Cubic NaFe4Sb12 from first principles

The starting structure is Materials Project mp-19844.

Method
VASP relaxed the atoms and the lattice in PBE, with PBE PAW potentials (Na_pv, Fe_pv, Sb), a 520 eV cutoff, Gaussian smearing of 0.1 eV and 4×4×4 k-points along the computed cell's own vectors. The spins are collinear and spin–orbit coupling is left out, so no moment has an orbital part. An atom's moment is the part within a sphere round it, so the atoms' moments needn't add up to the cell's. In a test, such moments on V to Ni lay typically 0.2 to 0.4 μB from measured ordered moments. In a test, a search of spin orders like the one below ended with antiparallel spins for three in four known antiferromagnets, and with parallel ones for seven in eight ferromagnets.

Computing times, on virtual CPUs of a shared Intel Xeon server
Method | k-points | Work | Runs | Total CPU time
PBE (VASP) | 4×4×4 | 1 cell of 17 atoms, relaxed | 4 | 5.7 h
A total includes any relaxation, mostly from another method's geometry, and further runs for band edges, spin states, other properties or references, whose cells and meshes can differ.

The PBE formation energy is against the pure elements, each relaxed by the same method, and has no fitted corrections. In a test on known compounds, such values lay typically 0.05 eV per atom from measured enthalpies, and over 0.18 in one case of ten. It doesn't show whether the crystal is stable against other compounds.

Structure
The crystal is cubic, Im-3 (No. 204), with a = 9.204 Å. These and the sites are of the conventional cell, and the computed one has 17 atoms.

Element | Site | Position | Spin moment in PBE (μB)
Na | 2a | 0, 0, 0 | 0.00
Fe | 8c | 1/4, 1/4, 1/4 | 0.83
Sb | 24g | 0, 0.1610, 0.3338 | −0.02

Results
Property | Method and value
Net spin moment of the 17-atom cell | PBE gives 2.97 μB
Formation energy | PBE gives −0.082 eV/atom
Volume | PBE gives 22.93 Å³ per atom

In PBE the state given has parallel spins, and no gap or one of under 0.1 eV. Its spins started with sizes of 3 μB on Fe. The crystal was first relaxed from a start with parallel spins, and two other patterns of signs were then tried at that geometry. The first state is the one given. The nearest other had antiparallel spins that cancel, and lay 26 meV per atom of Fe above it. An order that wasn't tried may lie lower. The relaxation kept the symmetry of the atoms and their starting spins. Any distortions of under 0.02 Å were then averaged out.

Experiment
The measured ordered moment of Fe is 0.25 μB (quoted by Matsuoka et al., 2004; it includes the orbital moment), while PBE gives 0.83 μB.